Computed properties of NaLiH8N6C6O8 (P1)

NaLiH8N6C6O8 was derived from NaH4N3C3O4 (P-1) by replacing 50% of the Na by Li in an ordered pattern.

The geometry is from PBE+D3(BJ) (VASP, 520 eV cutoff). Single-point runs followed with the hybrid HSE06 (VASP).

Computing times, on virtual CPUs of a shared server
Method | k-points | One run
PBE+D3(BJ) (VASP) | 6×3×3 | not given
r2SCAN+D3(BJ) (GPAW) | 6×3×3 | 8 min on 16 CPUs
HSE06 (VASP) | 4×2×2 | not given
One run is the wall time to compute the 30-atom cell from scratch, at fixed geometry with those k-points, plus any analysis of its bands, orbitals and charges, which differs between methods.

The formation energy's elemental references include diamond-cubic C.

The crystal is triclinic (P1). Its primitive cell in POSCAR format:
NaLiH8N6C6O8
1.0
0.06 -0.0841 -3.4794
-9.0871 0.0963 -0.0442
0.2184 9.0302 0.9975
H C N O Li Na
8 6 6 8 1 1
Direct
0.4441 0.1215 0.0161
0.5444 0.8802 0.9934
0.0437 0.3551 0.6114
0.982 0.6567 0.3577
0.0162 0.5201 0.6791
0.0161 0.4894 0.3032
0.1061 0.9487 0.3982
0.8585 0.0487 0.6053
0.0924 0.1808 0.3825
0.8734 0.8161 0.6227
0.274 0.276 0.1654
0.7109 0.7247 0.8453
0.2959 0.0107 0.2008
0.6878 0.9885 0.8061
0.1668 0.0389 0.3334
0.8045 0.9591 0.6718
0.1493 0.2979 0.2978
0.8285 0.7011 0.7112
0.3451 0.1334 0.119
0.6381 0.868 0.8893
0.3648 0.8842 0.1569
0.6288 0.1164 0.8508
0.3273 0.3788 0.078
0.6636 0.6247 0.9357
0.9659 0.1932 0.5054
0.9834 0.8026 0.4966
0.1158 0.4191 0.6997
0.9654 0.5923 0.2682
0.4414 0.5973 0.1375
0.6661 0.3757 0.8613

Property | PBE+D3(BJ) | HSE06
Band gap (eV) | 4.58 | 6.05
Formation energy (eV/atom) | −0.925 | n/a
Volume per atom (Å³) | 9.50 | n/a

In PBE+D3(BJ) the gap is nearly direct; the valence edge is mainly O p and N p; the conduction edge is mainly C p and O p.

Its PBE+D3(BJ) energy of mixing from NaH4N3C3O4 and LiH4N3C3O4 in the P-1 structure is +3 meV/atom.